Relaxed structures: Ta7Mo

Biaxial strain was applied to Ta7Mo in the (001) plane. Positive strain is tensile. The atoms and the rest of the lattice relaxed, so that the only stress is the imposed one.

Ta7Mo (I4/mmm), relaxed in PBEsol (VASP):
{"group": "I4/mmm", "cell": {"a": 4.608, "c": 13.062}, "sites": [["Mo", "2b", 0, 0, 0.5], ["Ta", "2a", 0, 0, 0], ["Ta", "4e", 0, 0, 0.2483], ["Ta", "8g", 0, 0.5, 0.1224]]}

Ta7Mo (I4/mmm), relaxed in TM (VASP):
{"group": "I4/mmm", "cell": {"a": 4.631, "c": 13.106}, "sites": [["Mo", "2b", 0, 0, 0.5], ["Ta", "2a", 0, 0, 0], ["Ta", "4e", 0, 0, 0.248], ["Ta", "8g", 0, 0.5, 0.1223]]}

Ta7Mo (I4/mmm), +0.5% biaxial strain in the (001) plane, relaxed in r2SCAN (VASP):
{"group": "I4/mmm", "cell": {"a": 4.671, "c": 13.061}, "sites": [["Mo", "2b", 0, 0, 0.5], ["Ta", "2a", 0, 0, 0], ["Ta", "4e", 0, 0, 0.2475], ["Ta", "8g", 0, 0.5, 0.1222]]}

Ta7Mo (I4/mmm), +0.5% biaxial strain in the (001) plane, relaxed in PBEsol (VASP):
{"group": "I4/mmm", "cell": {"a": 4.631, "c": 12.99}, "sites": [["Mo", "2b", 0, 0, 0.5], ["Ta", "2a", 0, 0, 0], ["Ta", "4e", 0, 0, 0.2483], ["Ta", "8g", 0, 0.5, 0.1225]]}

Ta7Mo (I4/mmm), +0.5% biaxial strain in the (001) plane, relaxed in TM (VASP):
{"group": "I4/mmm", "cell": {"a": 4.655, "c": 13.028}, "sites": [["Mo", "2b", 0, 0, 0.5], ["Ta", "2a", 0, 0, 0], ["Ta", "4e", 0, 0, 0.2479], ["Ta", "8g", 0, 0.5, 0.1224]]}

Ta7Mo (I4/mmm), +1% biaxial strain in the (001) plane, relaxed in r2SCAN (VASP):
{"group": "I4/mmm", "cell": {"a": 4.694, "c": 12.984}, "sites": [["Mo", "2b", 0, 0, 0.5], ["Ta", "2a", 0, 0, 0], ["Ta", "4e", 0, 0, 0.2474], ["Ta", "8g", 0, 0.5, 0.1223]]}

Ta7Mo (I4/mmm), +1% biaxial strain in the (001) plane, relaxed in PBEsol (VASP):
{"group": "I4/mmm", "cell": {"a": 4.654, "c": 12.914}, "sites": [["Mo", "2b", 0, 0, 0.5], ["Ta", "2a", 0, 0, 0], ["Ta", "4e", 0, 0, 0.2482], ["Ta", "8g", 0, 0.5, 0.1225]]}

Ta7Mo (I4/mmm), +1% biaxial strain in the (001) plane, relaxed in TM (VASP):
{"group": "I4/mmm", "cell": {"a": 4.678, "c": 12.951}, "sites": [["Mo", "2b", 0, 0, 0.5], ["Ta", "2a", 0, 0, 0], ["Ta", "4e", 0, 0, 0.2479], ["Ta", "8g", 0, 0.5, 0.1224]]}

Ta7Mo (I4/mmm), +1.5% biaxial strain in the (001) plane, relaxed in r2SCAN (VASP):
{"group": "I4/mmm", "cell": {"a": 4.717, "c": 12.911}, "sites": [["Mo", "2b", 0, 0, 0.5], ["Ta", "2a", 0, 0, 0], ["Ta", "4e", 0, 0, 0.2473], ["Ta", "8g", 0, 0.5, 0.1223]]}

Ta7Mo (I4/mmm), +1.5% biaxial strain in the (001) plane, relaxed in PBEsol (VASP):
{"group": "I4/mmm", "cell": {"a": 4.677, "c": 12.837}, "sites": [["Mo", "2b", 0, 0, 0.5], ["Ta", "2a", 0, 0, 0], ["Ta", "4e", 0, 0, 0.2481], ["Ta", "8g", 0, 0.5, 0.1225]]}

Ta7Mo (I4/mmm), +1.5% biaxial strain in the (001) plane, relaxed in TM (VASP):
{"group": "I4/mmm", "cell": {"a": 4.701, "c": 12.879}, "sites": [["Mo", "2b", 0, 0, 0.5], ["Ta", "2a", 0, 0, 0], ["Ta", "4e", 0, 0, 0.2478], ["Ta", "8g", 0, 0.5, 0.1225]]}

Ta7Mo (I4/mmm), +1.5% biaxial strain in the (001) plane, other dimensions held, relaxed in r2SCAN (VASP):
{"group": "I4/mmm", "cell": {"a": 4.717, "c": 13.141}, "sites": [["Mo", "2b", 0, 0, 0.5], ["Ta", "2a", 0, 0, 0], ["Ta", "4e", 0, 0, 0.2471], ["Ta", "8g", 0, 0.5, 0.1221]]}

Ta7Mo (I4/mmm), +1.5% biaxial strain in the (001) plane, other dimensions held, relaxed in PBEsol (VASP):
{"group": "I4/mmm", "cell": {"a": 4.677, "c": 13.062}, "sites": [["Mo", "2b", 0, 0, 0.5], ["Ta", "2a", 0, 0, 0], ["Ta", "4e", 0, 0, 0.248], ["Ta", "8g", 0, 0.5, 0.1224]]}

Ta7Mo (I4/mmm), +1.5% biaxial strain in the (001) plane, other dimensions held, relaxed in TM (VASP):
{"group": "I4/mmm", "cell": {"a": 4.701, "c": 13.105}, "sites": [["Mo", "2b", 0, 0, 0.5], ["Ta", "2a", 0, 0, 0], ["Ta", "4e", 0, 0, 0.2476], ["Ta", "8g", 0, 0.5, 0.1223]]}
